Crystal record: Co3GeTe2 (P63/mmc)

This crystal was built from Ni3GeTe2 (P63/mmc) by replacing Ni by Co.

r2SCAN+rVV10: meta-GGA DFT (VASP), gave the structure
rev-vdW-DF2: plane-wave DFT (VASP), relaxed for itself

Computing times, on virtual CPUs of a shared Intel Xeon server
Method | k-points | One run
r2SCAN+rVV10 (VASP) | 10×10×2 | not given
rev-vdW-DF2 (VASP) | 10×10×2 | not given
PBEsol+DMFT (w2dynamics) | 10×10×2 | 17 min on 8 CPUs
One run is the wall time to compute the 12-atom cell from scratch, at fixed geometry with those k-points, plus any analysis of its bands, orbitals and charges, which differs between methods. DMFT's k-points and times are for primitive cells, which can have fewer atoms, and one run covers its bands and all the iterations of its loop.

r2SCAN+rVV10 tends to overstate a metal's moments. The density of states is a broadened average over interpolated bands, and can be 20% or more from the value at the Fermi level itself. The spins were started parallel, and another order may lie lower.

Method | Formation energy (eV/atom) | Spin moment per atom (μB) | Volume per atom (Å³) | Density of states within 0.4 eV of E_F (states/eV per atom)
r2SCAN+rVV10 | −0.056 | 0.26 | 17.84 | 0.94
rev-vdW-DF2 | −0.155 | 0.18 | 17.74 | 1.10

It has no band gap in r2SCAN+rVV10, and the states at the Fermi level are mainly Co d. The hybrid HSE06 in the program VASP has no result, as it failed a test of convergence. Dynamical mean-field theory (PBEsol+DMFT in w2dynamics; U = 7.3 eV and J = 0.88 eV on Co d; a static U of 2 eV on Te p) describes the paramagnet at 600 K. Such results depend on U and J, and some true Mott insulators stay metals. The paramagnet is a Fermi liquid. It has a mass enhancement of 1.6 and no large unscreened d moment.

The crystal is hexagonal (P63/mmc). Its primitive cell in extended XYZ format, in Å:
12
Lattice="3.8993 0 0 -1.9496 3.3769 0 0 0 16.2596" pbc="T T T"
Co 0 2.251 4.065
Co 1.95 1.126 12.195
Co 0 0 2.792
Co 0 0 13.468
Co 0 0 10.922
Co 0 0 5.338
Ge 0 2.251 12.195
Ge 1.95 1.126 4.065
Te 0 2.251 1.552
Te 1.95 1.126 14.708
Te 1.95 1.126 9.681
Te 0 2.251 6.578